Relaxed structures: SiC

A uniaxial stress strained SiC along [11-20]. Positive strain is tensile. The atoms and the rest of the lattice relaxed, so that the only stress is the imposed one.

SiC (P3m1), -1.6% uniaxial strain along [11-20], relaxed in PBEsol (VASP):
{"group": "Cm", "cell": {"a": 5.355, "b": 3.032, "c": 35.307, "beta": 90.0}, "sites": [["C", "2a", 0.1598, 0.5, 0.9464], ["C", "2a", 0.169, 0.5, 0.3037], ["C", "2a", 0.169, 0.5, 0.7323], ["C", "2a", 0.1691, 0.5, 0.5894], ["C", "2a", 0.1692, 0.5, 0.1607], ["C", "2a", 0.3294, 0, 0.4464], ["C", "2a", 0.3296, 0, 0.875], ["C", "2a", 0.3297, 0, 0.018], ["C", "2a", 0.3389, 0, 0.6607], ["C", "2a", 0.339, 0, 0.232], ["C", "2a", 0.4992, 0.5, 0.375], ["C", "2a", 0.4993, 0.5, 0.8037], ["C", "2a", 0.4993, 0.5, 0.518], ["C", "2a", 0.4995, 0.5, 0.0893], ["Si", "2a", 0.0006, 0, 0.5714], ["Si", "2a", 0.0007, 0, 0.1428], ["Si", "2a", 0.1613, 0.5, 0], ["Si", "2a", 0.1677, 0.5, 0.3571], ["Si", "2a", 0.1678, 0.5, 0.7857], ["Si", "2a", 0.1704, 0.5, 0.6428], ["Si", "2a", 0.1704, 0.5, 0.2142], ["Si", "2a", 0.3283, 0, 0.9285], ["Si", "2a", 0.3308, 0, 0.5], ["Si", "2a", 0.331, 0, 0.0714], ["Si", "2a", 0.3375, 0, 0.2856], ["Si", "2a", 0.3375, 0, 0.7143], ["Si", "2a", 0.4979, 0.5, 0.4285], ["Si", "2a", 0.4981, 0.5, 0.8571]]}

SiC (P3m1), -0.8% uniaxial strain along [11-20], relaxed in PBEsol (VASP):
{"group": "Cm", "cell": {"a": 5.346, "b": 3.056, "c": 35.285, "beta": 90.0}, "sites": [["C", "2a", 0.1632, 0.5, 0.0537], ["C", "2a", 0.1679, 0.5, 0.6964], ["C", "2a", 0.1679, 0.5, 0.2677], ["C", "2a", 0.1679, 0.5, 0.4107], ["C", "2a", 0.1679, 0.5, 0.8393], ["C", "2a", 0.3313, 0, 0.5537], ["C", "2a", 0.3314, 0, 0.125], ["C", "2a", 0.3315, 0, 0.982], ["C", "2a", 0.3362, 0, 0.3394], ["C", "2a", 0.3362, 0, 0.768], ["C", "2a", 0.4996, 0.5, 0.625], ["C", "2a", 0.4996, 0.5, 0.482], ["C", "2a", 0.4996, 0.5, 0.1964], ["C", "2a", 0.4997, 0.5, 0.9107], ["Si", "2a", 0.0003, 0, 0.4285], ["Si", "2a", 0.0004, 0, 0.8572], ["Si", "2a", 0.1639, 0.5, 0], ["Si", "2a", 0.1672, 0.5, 0.6428], ["Si", "2a", 0.1672, 0.5, 0.2142], ["Si", "2a", 0.1685, 0.5, 0.3572], ["Si", "2a", 0.1686, 0.5, 0.7858], ["Si", "2a", 0.3308, 0, 0.0715], ["Si", "2a", 0.3321, 0, 0.5], ["Si", "2a", 0.3322, 0, 0.9285], ["Si", "2a", 0.3354, 0, 0.7143], ["Si", "2a", 0.3354, 0, 0.2857], ["Si", "2a", 0.4989, 0.5, 0.5715], ["Si", "2a", 0.499, 0.5, 0.1429]]}

SiC (P3m1), +0.8% uniaxial strain along [11-20], relaxed in PBEsol (VASP):
{"group": "Cm", "cell": {"a": 5.327, "b": 3.105, "c": 35.238, "beta": 90.0}, "sites": [["C", "2a", 0.1646, 0.5, 0.4463], ["C", "2a", 0.1648, 0.5, 0.875], ["C", "2a", 0.1648, 0.5, 0.0179], ["C", "2a", 0.1695, 0.5, 0.6606], ["C", "2a", 0.1695, 0.5, 0.2319], ["C", "2a", 0.3299, 0, 0.9463], ["C", "2a", 0.3345, 0, 0.3036], ["C", "2a", 0.3345, 0, 0.5893], ["C", "2a", 0.3346, 0, 0.7322], ["C", "2a", 0.3346, 0, 0.1606], ["C", "2a", 0.4996, 0.5, 0.375], ["C", "2a", 0.4996, 0.5, 0.5179], ["C", "2a", 0.4997, 0.5, 0.8036], ["C", "2a", 0.4997, 0.5, 0.0893], ["Si", "2a", 0.0003, 0, 0.5715], ["Si", "2a", 0.0004, 0, 0.1429], ["Si", "2a", 0.1641, 0.5, 0.9286], ["Si", "2a", 0.1654, 0.5, 0.5], ["Si", "2a", 0.1655, 0.5, 0.0715], ["Si", "2a", 0.1688, 0.5, 0.2857], ["Si", "2a", 0.1688, 0.5, 0.7144], ["Si", "2a", 0.3306, 0, 0], ["Si", "2a", 0.3338, 0, 0.3572], ["Si", "2a", 0.3339, 0, 0.7858], ["Si", "2a", 0.3352, 0, 0.6429], ["Si", "2a", 0.3353, 0, 0.2143], ["Si", "2a", 0.4989, 0.5, 0.4286], ["Si", "2a", 0.499, 0.5, 0.8572]]}

SiC (P3m1), +1.6% uniaxial strain along [11-20], relaxed in PBEsol (VASP):
{"group": "Cm", "cell": {"a": 5.317, "b": 3.13, "c": 35.215, "beta": 90.0}, "sites": [["C", "2a", 0.1626, 0.5, 0.4462], ["C", "2a", 0.1629, 0.5, 0.8749], ["C", "2a", 0.1629, 0.5, 0.0179], ["C", "2a", 0.1724, 0.5, 0.6605], ["C", "2a", 0.1724, 0.5, 0.2319], ["C", "2a", 0.3263, 0, 0.9462], ["C", "2a", 0.3358, 0, 0.3036], ["C", "2a", 0.3358, 0, 0.5892], ["C", "2a", 0.3358, 0, 0.7322], ["C", "2a", 0.3359, 0, 0.1606], ["C", "2a", 0.4992, 0.5, 0.3749], ["C", "2a", 0.4992, 0.5, 0.5179], ["C", "2a", 0.4994, 0.5, 0.8035], ["C", "2a", 0.4994, 0.5, 0.0892], ["Si", "2a", 0.0007, 0, 0.5716], ["Si", "2a", 0.0008, 0, 0.1429], ["Si", "2a", 0.1615, 0.5, 0.9286], ["Si", "2a", 0.1641, 0.5, 0.5001], ["Si", "2a", 0.1643, 0.5, 0.0716], ["Si", "2a", 0.1708, 0.5, 0.2858], ["Si", "2a", 0.1709, 0.5, 0.7144], ["Si", "2a", 0.3279, 0, 0.0001], ["Si", "2a", 0.3343, 0, 0.3572], ["Si", "2a", 0.3344, 0, 0.7859], ["Si", "2a", 0.3372, 0, 0.6429], ["Si", "2a", 0.3372, 0, 0.2143], ["Si", "2a", 0.4978, 0.5, 0.4286], ["Si", "2a", 0.498, 0.5, 0.8572]]}

SiC (P3m1), +1.6% uniaxial strain along [11-20], other dimensions held, relaxed in PBEsol (VASP):
{"group": "Cm", "cell": {"a": 5.336, "b": 3.13, "c": 35.262, "beta": 90.0}, "sites": [["C", "2a", 0.1634, 0.5, 0.5538], ["C", "2a", 0.1637, 0.5, 0.1251], ["C", "2a", 0.1638, 0.5, 0.9821], ["C", "2a", 0.1712, 0.5, 0.3395], ["C", "2a", 0.1712, 0.5, 0.7681], ["C", "2a", 0.3278, 0, 0.0538], ["C", "2a", 0.3352, 0, 0.4108], ["C", "2a", 0.3352, 0, 0.6964], ["C", "2a", 0.3353, 0, 0.2678], ["C", "2a", 0.3353, 0, 0.8394], ["C", "2a", 0.4994, 0.5, 0.6251], ["C", "2a", 0.4994, 0.5, 0.4821], ["C", "2a", 0.4995, 0.5, 0.1965], ["C", "2a", 0.4996, 0.5, 0.9108], ["Si", "2a", 0.0005, 0, 0.4284], ["Si", "2a", 0.0006, 0, 0.8571], ["Si", "2a", 0.1626, 0.5, 0.0714], ["Si", "2a", 0.1646, 0.5, 0.4999], ["Si", "2a", 0.1648, 0.5, 0.9284], ["Si", "2a", 0.17, 0.5, 0.7142], ["Si", "2a", 0.17, 0.5, 0.2856], ["Si", "2a", 0.329, 0, 0.9999], ["Si", "2a", 0.3341, 0, 0.6428], ["Si", "2a", 0.3342, 0, 0.2141], ["Si", "2a", 0.3364, 0, 0.3571], ["Si", "2a", 0.3364, 0, 0.7857], ["Si", "2a", 0.4982, 0.5, 0.5714], ["Si", "2a", 0.4985, 0.5, 0.1428]]}
